Relaxed structures: CoPO4

The amount of As in CoPO4 was varied, by putting it in place of one P atom in cells of 48 and 24 atoms. In each cell the atoms and the lattice relaxed.

CoPO4 (Pnma), spin-polarized, not the ground state, relaxed in HSE06:
{"group": "Pnma", "cell": {"a": 9.592, "b": 5.892, "c": 4.821}, "sites": [["Co", "4c", 0.2321, 0.75, 0.9577], ["O", "4c", 0.063, 0.75, 0.1448], ["O", "4c", 0.1245, 0.25, 0.2065], ["O", "8d", 0.164, 0.0471, 0.7455], ["P", "4c", 0.0947, 0.25, 0.8959]]}

CoPO4 (Pnma), spin-polarized, not the ground state, relaxed in PBEsol:
{"group": "Pnma", "cell": {"a": 9.672, "b": 5.822, "c": 4.819}, "sites": [["Co", "4c", 0.2331, 0.75, 0.9675], ["O", "4c", 0.0609, 0.75, 0.1514], ["O", "4c", 0.1202, 0.25, 0.2177], ["O", "8d", 0.1677, 0.0436, 0.7554], ["P", "4c", 0.095, 0.25, 0.9045]]}

As substituting for P in CoPO4 (Pnma), 12.5% As, spin-polarized, not the ground state, relaxed in HSE06:
48
Lattice="-0.002 5.8985 4.839 -0.002 -5.8985 4.839 9.6462 0 -0.0039" pbc="T T T"
O 3.228 -0.279 1.18
O 8.049 -0.279 1.189
O 6.004 1.448 1.418
O 5.417 -1.475 1.68
P 3.906 -1.475 1.891
Co 2.586 1.475 2.225
Co 7.04 -1.475 2.574
P 5.729 1.455 2.918
O 4.216 1.463 3.119
O 3.647 -1.475 3.393
O 1.598 -3.227 3.62
O 6.4 -3.209 3.64
O 1.598 0.278 3.62
O 6.4 0.259 3.64
O 1.564 2.667 3.613
O 6.397 2.65 3.647
O 8.503 -1.475 3.671
O 8.44 4.424 3.815
O 9.047 -4.38 4.169
O 9.047 1.431 4.169
P 0.917 -4.415 4.347
P 0.917 1.466 4.347
Co 2.305 -1.475 4.628
Co 2.214 4.424 4.636
Co 7.389 -4.438 5.046
Co 7.389 1.488 5.046
As 8.763 -1.475 5.319
P 8.721 4.424 5.312
O 0.586 4.424 5.525
O 0.755 -1.475 5.618
O 1.217 -4.423 5.844
O 1.217 1.474 5.844
O 3.262 -2.675 6.038
O 3.262 -0.274 6.038
O 3.226 3.228 6.019
O 8.047 3.228 6.028
O 7.992 -2.743 6.135
O 7.992 -0.206 6.135
O 6.003 1.502 6.257
O 5.415 -1.475 6.592
P 3.902 -1.475 6.774
Co 2.584 1.474 7.064
Co 7.03 -1.475 7.475
P 5.727 1.494 7.757
O 4.214 1.487 7.958
O 3.593 -1.475 8.266
O 1.562 0.282 8.452
O 6.395 0.299 8.486

As substituting for P in CoPO4 (Pnma), 12.5% As, spin-polarized, not the ground state, relaxed in PBEsol:
48
Lattice="-0.0014 5.8195 4.8348 -0.0014 -5.8195 4.8348 9.7308 0 -0.0028" pbc="T T T"
O 8.077 -0.254 1.131
O 3.225 -0.251 1.233
O 6.011 1.43 1.368
O 5.445 -1.455 1.653
P 3.937 -1.455 1.933
Co 2.6 1.457 2.27
Co 7.115 -1.455 2.519
P 5.781 1.438 2.878
O 4.273 1.446 3.157
O 3.72 -1.455 3.449
O 6.493 -3.146 3.593
O 8.636 -1.455 3.586
O 6.493 0.236 3.593
O 6.495 2.637 3.601
O 1.65 -3.16 3.667
O 1.65 0.25 3.667
O 1.61 2.653 3.663
O 8.565 4.365 3.748
O 9.147 -4.306 4.139
O 9.147 1.397 4.139
P 0.93 -4.352 4.388
P 0.93 1.442 4.388
Co 2.337 -1.455 4.673
Co 2.239 4.365 4.679
Co 7.44 -4.371 4.994
Co 7.44 1.461 4.994
As 8.848 -1.455 5.253
P 8.793 4.365 5.257
O 0.566 4.365 5.555
O 0.749 -1.455 5.661
O 1.185 -4.361 5.897
O 1.185 1.451 5.897
O 8.075 3.164 5.966
O 3.257 -2.662 6.083
O 8.012 -2.723 6.074
O 3.257 -0.247 6.083
O 8.012 -0.187 6.074
O 3.223 3.161 6.068
O 6.009 1.48 6.202
O 5.444 -1.455 6.553
P 3.936 -1.455 6.813
Co 2.599 1.453 7.105
Co 7.111 -1.455 7.407
P 5.779 1.472 7.713
O 4.272 1.464 7.992
O 3.667 -1.455 8.317
O 6.493 0.273 8.435
O 1.608 0.257 8.498

As substituting for P in CoPO4 (Pnma), 12.5% As, spin-polarized, not the ground state, relaxed in r2SCAN:
48
Lattice="-0.0016 5.8516 4.8442 -0.0016 -5.8516 4.8442 9.6183 0 -0.0032" pbc="T T T"
O 3.25 -0.258 1.142
O 8.057 -0.259 1.232
O 5.97 1.437 1.459
O 5.435 -1.463 1.654
P 3.919 -1.463 1.849
Co 2.564 1.464 2.19
Co 7.036 -1.463 2.612
P 5.688 1.445 2.965
O 4.169 1.452 3.154
O 3.649 -1.463 3.356
O 1.563 -3.182 3.586
O 1.563 0.256 3.586
O 1.531 2.662 3.578
O 6.353 -3.167 3.683
O 8.493 -1.463 3.718
O 6.353 0.242 3.683
O 6.348 2.649 3.689
O 8.433 4.389 3.862
O 8.987 -4.348 4.143
O 8.987 1.422 4.143
P 0.889 -4.38 4.308
P 0.889 1.454 4.308
Co 2.31 -1.463 4.596
Co 2.223 4.389 4.603
Co 7.351 -4.401 5.086
Co 7.351 1.475 5.086
As 8.763 -1.463 5.375
P 8.722 4.389 5.363
O 0.62 4.389 5.564
O 0.793 -1.463 5.659
O 1.197 -4.388 5.81
O 1.197 1.462 5.81
O 3.284 -2.673 6.002
O 3.284 -0.253 6.002
O 3.248 3.184 5.986
O 8.055 3.184 6.076
O 8 -2.745 6.19
O 8 -0.181 6.19
O 5.969 1.489 6.303
O 5.435 -1.463 6.564
P 3.918 -1.463 6.734
Co 2.563 1.462 7.034
Co 7.026 -1.463 7.52
P 5.686 1.48 7.809
O 4.168 1.474 7.999
O 3.598 -1.463 8.231
O 1.53 0.263 8.422
O 6.347 0.277 8.533

As substituting for P in CoPO4 (Pnma), 25% As, spin-polarized, not the ground state, relaxed in HSE06:
24
Lattice="0.0044 0 -4.8565 0 -5.9034 0 -9.698 0 0.0088" pbc="T T T"
Co -2.284 -4.428 -4.641
As -0.889 -1.476 -4.39
O -8.95 -1.476 -4.077
O -8.452 -4.428 -3.836
O -6.424 -2.676 -3.654
O -6.424 -0.275 -3.654
O -1.67 -2.745 -3.588
O -1.67 -0.207 -3.588
O -3.678 -4.428 -3.429
O -4.259 -1.476 -3.129
P -5.77 -1.476 -2.932
Co -7.094 -4.428 -2.609
Co -2.644 -1.476 -2.247
P -3.943 -4.428 -1.925
O -5.457 -4.428 -1.719
O -6.053 -1.476 -1.434
O -8.105 -5.621 -1.211
O -3.27 -5.623 -1.2
O -8.105 -3.234 -1.211
O -3.27 -3.232 -1.2
O -1.155 -1.476 -1.18
O -0.591 -4.428 -0.638
P -8.769 -4.428 -0.476
Co -7.399 -1.476 -0.203

As substituting for P in CoPO4 (Pnma), 25% As, spin-polarized, not the ground state, relaxed in PBEsol:
24
Lattice="0.0034 0 -4.8534 0 -5.8278 0 -9.7836 0 0.0068" pbc="T T T"
Co -2.318 -4.371 -4.683
As -0.892 -1.457 -4.456
O -9.045 -1.457 -4.031
O -8.565 -4.371 -3.777
O -1.739 -2.726 -3.65
O -1.739 -0.188 -3.65
O -6.513 -2.666 -3.601
O -6.513 -0.248 -3.601
O -3.76 -4.371 -3.472
O -4.318 -1.457 -3.154
P -5.825 -1.457 -2.888
Co -7.165 -4.371 -2.559
Co -2.65 -1.457 -2.308
P -3.978 -4.371 -1.959
O -5.488 -4.371 -1.677
O -6.071 -1.457 -1.376
O -1.102 -1.457 -1.268
O -8.143 -5.572 -1.16
O -3.262 -5.571 -1.241
O -8.143 -3.17 -1.16
O -3.262 -3.171 -1.241
O -0.575 -4.371 -0.662
P -8.839 -4.371 -0.433
Co -7.456 -1.457 -0.153

As substituting for P in CoPO4 (Pnma), 25% As, spin-polarized, not the ground state, relaxed in r2SCAN:
24
Lattice="0.0035 0 -4.8612 0 -5.8583 0 -9.6754 0 0.0071" pbc="T T T"
Co -2.298 -4.394 -4.619
As -0.862 -1.465 -4.347
O -8.89 -1.465 -4.047
O -8.45 -4.394 -3.878
O -6.38 -2.675 -3.699
O -6.38 -0.255 -3.699
O -1.64 -2.746 -3.546
O -1.64 -0.183 -3.546
O -3.69 -4.394 -3.399
O -4.216 -1.465 -3.163
P -5.733 -1.465 -2.981
Co -7.093 -4.394 -2.646
Co -2.621 -1.465 -2.219
P -3.959 -4.394 -1.89
O -5.477 -4.394 -1.692
O -6.027 -1.465 -1.478
O -8.115 -5.596 -1.247
O -3.289 -5.596 -1.169
O -8.115 -3.191 -1.247
O -3.289 -3.191 -1.169
O -1.136 -1.465 -1.14
O -0.622 -4.394 -0.67
P -8.773 -4.394 -0.519
Co -7.37 -1.465 -0.239
